Relaxed structures: NbMoPt2Al4

One point defect at a time was put into NbMoPt2Al4: Mo vacancy; Pt vacancy (next to 6 Al, 4 Nb and 2 Pt); Pt vacancy (next to 6 Al, 2 Mo, 2 Nb and 2 Pt). The perfect cell has 32 atoms. Its lattice was held, and the atoms relaxed.

A neutral Mo vacancy in NbMoPt2Al4 (Pmm2), 32-atom cell, relaxed in r2SCAN:
{"group": "Fmm2", "cell": {"a": 8.022, "b": 14.356, "c": 17.101}, "sites": [["Al", "8b", 0.25, 0.25, 0.1202], ["Al", "8c", 0, 0.1193, 0.3778], ["Al", "8c", 0, 0.1287, 0.8827], ["Al", "8c", 0, 0.1354, 0.1315], ["Al", "8c", 0, 0.1409, 0.621], ["Al", "8d", 0.2146, 0, 0.1275], ["Al", "16e", 0.2477, 0.1214, 0.4921], ["Mo", "4a", 0, 0, 0.0054], ["Mo", "8c", 0, 0.248, 0.5041], ["Nb", "16e", 0.2301, 0.1239, 0.7503], ["Pt", "4a", 0, 0, 0.2598], ["Pt", "4a", 0, 0, 0.6951], ["Pt", "8b", 0.25, 0.25, 0.3787], ["Pt", "8c", 0, 0.239, 0.2643], ["Pt", "8d", 0.2445, 0, 0.876]]}

A neutral Mo vacancy in NbMoPt2Al4 (Pmm2), 32-atom cell, relaxed in PBEsol:
{"group": "Fmm2", "cell": {"a": 8.082, "b": 14.181, "c": 17.022}, "sites": [["Al", "8b", 0.25, 0.25, 0.119], ["Al", "8c", 0, 0.1186, 0.3788], ["Al", "8c", 0, 0.1269, 0.8813], ["Al", "8c", 0, 0.1351, 0.1323], ["Al", "8c", 0, 0.141, 0.621], ["Al", "8d", 0.2172, 0, 0.1274], ["Al", "16e", 0.2474, 0.121, 0.4921], ["Mo", "4a", 0, 0, 0.0052], ["Mo", "8c", 0, 0.2483, 0.5031], ["Nb", "16e", 0.2308, 0.1246, 0.7507], ["Pt", "4a", 0, 0, 0.2601], ["Pt", "4a", 0, 0, 0.6969], ["Pt", "8b", 0.25, 0.25, 0.3788], ["Pt", "8c", 0, 0.2391, 0.2654], ["Pt", "8d", 0.2441, 0, 0.8751]]}

A neutral Pt vacancy (next to 6 Al, 4 Nb and 2 Pt) in NbMoPt2Al4 (Pmm2), 32-atom cell, relaxed in r2SCAN:
{"group": "Fmm2", "cell": {"a": 8.022, "b": 14.356, "c": 17.101}, "sites": [["Al", "8b", 0.25, 0.25, 0.1315], ["Al", "8c", 0, 0.1203, 0.1264], ["Al", "8c", 0, 0.1237, 0.3726], ["Al", "8c", 0, 0.1238, 0.617], ["Al", "8c", 0, 0.1268, 0.8853], ["Al", "8d", 0.2418, 0, 0.6206], ["Al", "16e", 0.2477, 0.1278, 0.4925], ["Mo", "4a", 0, 0, 0.0066], ["Mo", "4a", 0, 0, 0.498], ["Mo", "8c", 0, 0.2497, 0.0037], ["Nb", "16e", 0.1844, 0.1111, 0.7524], ["Pt", "4a", 0, 0, 0.254], ["Pt", "8b", 0.25, 0.25, 0.37], ["Pt", "8c", 0, 0.2148, 0.2479], ["Pt", "8d", 0.2485, 0, 0.8775]]}

A neutral Pt vacancy (next to 6 Al, 4 Nb and 2 Pt) in NbMoPt2Al4 (Pmm2), 32-atom cell, relaxed in PBEsol:
{"group": "Fmm2", "cell": {"a": 8.082, "b": 14.181, "c": 17.022}, "sites": [["Al", "8b", 0.25, 0.25, 0.1323], ["Al", "8c", 0, 0.1199, 0.1261], ["Al", "8c", 0, 0.1234, 0.6174], ["Al", "8c", 0, 0.1245, 0.3729], ["Al", "8c", 0, 0.1268, 0.8846], ["Al", "8d", 0.2421, 0, 0.6198], ["Al", "16e", 0.2482, 0.1286, 0.4928], ["Mo", "4a", 0, 0, 0.0061], ["Mo", "4a", 0, 0, 0.4965], ["Mo", "8c", 0, 0.2499, 0.5029], ["Nb", "16e", 0.1852, 0.1098, 0.7526], ["Pt", "4a", 0, 0, 0.2555], ["Pt", "8b", 0.25, 0.25, 0.3691], ["Pt", "8c", 0, 0.2157, 0.2479], ["Pt", "8d", 0.2482, 0, 0.8789]]}

A neutral Pt vacancy (next to 6 Al, 2 Mo, 2 Nb and 2 Pt) in NbMoPt2Al4 (Pmm2), 32-atom cell, relaxed in r2SCAN:
31
Lattice="0 -8.0224 0 7.1782 -4.0112 0 0 -4.0112 8.5505" pbc="T T T"
Mo 7.177 -12 0.026
Mo 0.003 -4.126 0.037
Al 1.911 -6.019 0.14
Al 5.279 -6.044 0.126
Al 5.385 -10.041 0.22
Al 1.772 -2.027 0.166
Al 2.124 -8.023 1.971
Pt 7.131 -6.228 2.009
Al 5.037 -4.022 1.98
Al 5.394 -8.041 2.181
Pt 3.558 -5.993 2.186
Al 1.764 -4.004 2.179
Pt 3.604 -10 2.293
Pt 7.169 -11.79 3.081
Nb 5.463 -10.399 4.332
Nb 1.57 -9.599 4.28
Pt 7.159 -8.14 4.347
Pt 4.071 -7.943 4.285
Nb 1.701 -6.39 4.312
Nb 5.584 -5.586 4.284
Pt 3.096 -3.959 4.285
Al 3.566 -10.043 6.407
Al 3.608 -6.02 6.362
Al 1.767 -8.022 6.544
Al 5.413 -8.027 6.46
Al 1.748 -4.02 6.453
Al 7.177 -14.021 6.556
Al 5.414 -12.043 6.556
Al 7.167 -10.049 6.573
Mo 3.611 -12.155 8.468
Mo 3.566 -7.916 8.469

A neutral Pt vacancy (next to 6 Al, 2 Mo, 2 Nb and 2 Pt) in NbMoPt2Al4 (Pmm2), 32-atom cell, relaxed in PBEsol:
31
Lattice="0 -8.082 0 7.0906 -4.041 0 0 -4.041 8.5108" pbc="T T T"
Mo 7.089 -12.093 0.037
Mo -0.001 -4.15 0.032
Al 5.235 -6.09 0.137
Al 5.304 -10.123 0.222
Al 1.861 -6.073 0.17
Al 1.77 -2.044 0.165
Al 2.114 -8.078 1.985
Pt 7.055 -6.236 2.003
Al 4.957 -4.044 1.993
Al 5.385 -8.134 2.17
Pt 3.537 -6.045 2.197
Al 1.689 -4.078 2.166
Pt 3.539 -10.081 2.258
Pt 7.081 -11.865 3.083
Pt 4.023 -8.002 4.243
Pt 3.053 -3.976 4.242
Nb 5.388 -10.451 4.307
Nb 1.552 -9.679 4.252
Pt 7.079 -8.158 4.3
Nb 1.688 -6.411 4.294
Nb 5.514 -5.638 4.257
Al 3.51 -10.119 6.377
Al 5.347 -8.099 6.429
Al 3.572 -6.072 6.354
Al 1.73 -4.06 6.426
Al 7.087 -14.133 6.52
Al 5.343 -12.127 6.499
Al 7.082 -10.123 6.536
Al 1.744 -8.081 6.492
Mo 3.575 -12.21 8.436
Mo 3.512 -8.024 8.435
